Crystal record: NbWCSi (Pmm2)

The starting structure is that of WMoC2 (Pmm2), with Mo replaced by Nb and half of the C replaced by Si in one ordered arrangement.

How was it computed?
The geometry is from PBEsol (VASP, 520 eV cutoff) under symmetry constraints. Values from the machine-learned potential PET-OMAD-S follow a separate relaxation.

Computing times, on virtual CPUs of a shared server
Method | k-points | One run
PBEsol (VASP) | 12×12×5 | 58 s on 1 CPU
r2SCAN+rVV10 (VASP) | 12×12×5 | 2.6 min on 2 CPUs
PET-OMAD-S | n/a | under 1 s on 1 CPU
One run is the wall time to compute the 4-atom cell from scratch, at fixed geometry with those k-points, plus any analysis of its bands, orbitals and charges, which differs between methods.

The density of states is a broadened average over interpolated bands, and can be 20% or more from the value at the Fermi level itself. The formation energy's elemental references include diamond-cubic C. The k-mesh alone can make changes of about 3% in the density of states, so its trend here is hardly resolved.

What does the calculation predict?
Property | Method and value
Formation energy (eV/atom) | PBEsol gives −0.107, PET-OMAD-S gives −0.141
Bulk modulus (GPa) | PBEsol gives 239, PET-OMAD-S gives 227
Density of states within 0.4 eV of E_F (states/eV per atom) | PBEsol gives 0.44
Shear modulus (GPa) | PBEsol gives 93, PET-OMAD-S gives 105

What is known of its stability?
At 0 K, PBEsol finds no imaginary vibration at the zone centre.

Where are the atoms?
The crystal is orthorhombic (Pmm2). Its primitive cell in POSCAR format:
NbWCSi
1.0
2.8437 0 0
0 2.8643 0
0 0 6.5783
C Si Nb W
1 1 1 1
Direct
0 0.5 0.5048
0 0 0.9605
0.5 0.5 0.242
0.5 0 0.626